Crystal record: MgTiH3 (Cmcm)

This crystal was derived from MgZrH3 (Cmcm; itself made from ZrCoH3 by substitution) by replacing Zr by Ti.

How was it computed?
The geometry is from PBEsol (VASP, 520 eV cutoff) under symmetry constraints.

Computing times, on virtual CPUs of a shared server
Method | k-points | One run
PBEsol (VASP) | 10×10×6 | 4.2 min on 2 CPUs
One run is the wall time to compute the 10-atom cell from scratch, at fixed geometry with those k-points, plus any analysis of its bands, orbitals and charges, which differs between methods.

A machine-learned potential finds that this structure, once disturbed, distorts and gains at least 77 meV per atom. The density of states is a broadened average over interpolated bands, and can be 20% or more from the value at the Fermi level itself.

Where are the atoms?
The crystal is orthorhombic (Cmcm). Its primitive cell in extended XYZ format, in Å:
10
Lattice="1.5119 -5.9897 0 1.5119 5.9897 0 0 0 4.8798" pbc="T T T"
H 1.512 0.475 3.66
H 1.512 3.713 2.341
H 1.512 3.713 0.099
H 1.512 -3.713 4.781
H 1.512 -3.713 2.539
H 1.512 -0.475 1.22
Mg 1.512 5.203 3.66
Mg 1.512 -5.203 1.22
Ti 1.512 -2.294 1.22
Ti 1.512 2.294 3.66

What does the calculation predict?
Property | PBEsol
Formation energy (eV/atom) | −0.250
Volume per atom (Å³) | 8.84
Density of states at E_F (states/eV per atom) | 0.34

It has no band gap in PBEsol, and the states at the Fermi level are mainly Ti d. The machine-learned potential SevenNet-l3i5 has no result, as it relaxes the parent to another structure.